CuInSnO4 (Pmc21)

The starting structure is that of Cd2SnO4 (Pbam), with Cd replaced by equal parts of Cu and In in one ordered arrangement.

Method
We optimised the atoms and lattice with plane-wave r2SCAN in our DFT code, keeping the symmetry. For comparison we relaxed it with PBE (our DFT code) and the machine-learned potential SevenNet-l3i5.

Computing times, on virtual CPUs of a shared Intel Xeon (Granite Rapids) server
Method | k-points | One run
r2SCAN (our DFT code) | 9×6×3 | 4.1 min on 1 CPU
r2SCAN (VASP) | 9×6×3 | not given
PBE (our DFT code) | 9×6×3 | 2.9 min on 1 CPU
r2SCAN (our DFT code, second run) | 9×6×3 | 95 s on 1 CPU
SevenNet-l3i5 | n/a | under 1 s on 1 CPU
One run is the wall time to compute the 14-atom cell from scratch, at fixed geometry with those k-points, plus any analysis of its bands, orbitals and charges, which differs between methods.

A machine-learned potential finds that this structure, once disturbed, distorts and gains at least 34 meV per atom. The density of states is a broadened average over interpolated bands, and can be 20% or more from the value at the Fermi level itself. The orbitals' densities at the program's own Fermi level add up to more than the r2SCAN density of states. Two such values in three are over 10% too low, and some by half.

Properties
Method | Formation energy (eV/atom) | Volume per atom (Å³) | Density of states within 0.4 eV of E_F (states/eV per atom)
r2SCAN | −1.451 | 12.57 | 0.11
PBE | −1.226 | 13.13 | 0.15
SevenNet-l3i5 | −1.253 | 13.13 | n/a

It has no band gap in r2SCAN.

Stability
At 0 K, SevenNet-l3i5 finds it unstable, with imaginary vibration at the zone centre (down to 82i cm⁻¹).

Structure
Orthorhombic, Pmc21 (No. 26), with a = 3.210 Å, b = 5.347 Å, c = 10.254 Å
O 2a (0, 0.048, 0.3287), 2a (0, 0.445, 0.1298), 2b (1/2, 0.074, 0.5731), 2b (1/2, 0.446, 0.3967)
Cu 2b (1/2, 0.204, 0.8680)
In 2b (1/2, 0.239, 0.2063)
Sn 2a (0, 0.276, 0.4973)